Crystal record: Ni2CuAl (P2/m)

The starting structure is that of Cu (Fm-3m), with 1/2 of the Cu replaced by Ni and 1/4 of the Cu replaced by Al in one ordered arrangement.

Method
We optimised the atoms and lattice with plane-wave r2SCAN in VASP, keeping the symmetry. For comparison we relaxed it with the machine-learned potential MACE-MPA-0.

Computing times, on virtual CPUs of a shared Intel Xeon server
Method | k-points | One run
r2SCAN (VASP) | 9×13×9 | not given
r2SCAN (GPAW) | 9×13×9 | 6.1 min on 8 CPUs
LAK (VASP) | 9×13×9 | not given
OFR2 (VASP) | 9×13×9 | not given
MACE-MPA-0 | n/a | under 1 s on 1 CPU
One run is the wall time to compute the 4-atom cell from scratch, at fixed geometry with those k-points, plus any analysis of its bands, orbitals and charges, which differs between methods.

The properties listed below are for a state with no moment on Ni. The Fermi velocity is from interpolated bands, which at times puts it 10 to 20% too low. The density of states is a broadened average over interpolated bands, and can be 20% or more from the value at the Fermi level itself.

Structure
The crystal is monoclinic (P2/m). Its primitive cell in POSCAR format:
Ni2CuAl
1.0
4.2927 0 0.1051
0 2.6657 0
-1.3295 0 3.9501
Al Ni Cu
1 2 1
Direct
0 0.5 0.5
0 0 0
0.5 0.5 0
0.5 0 0.5

Properties
Property | r2SCAN | MACE-MPA-0
Formation energy (eV/atom) | −0.252 | −0.267
Volume per atom (Å³) | 11.39 | 11.70
Bulk modulus (GPa) | n/a | 155
Density of states at E_F (states/eV per atom) | 0.67 | n/a
Mean Fermi velocity (10⁵ m/s) | 3.3 | n/a

It has no band gap in r2SCAN, and the states at the Fermi level are mainly Ni d. With 12×18×12 k-points in place of 9×13×9, r2SCAN gives a mean Fermi velocity of 3.6 × 10⁵ m/s. The force field EAM disagrees on the bulk modulus, giving 72 GPa. RPA@r2SCAN in the program VASP has no result, as it didn't converge within the allowed steps.

Stability
At 0 K, MACE-MPA-0 finds it unstable, with imaginary vibration in a supercell of 64 atoms (down to 30i cm⁻¹).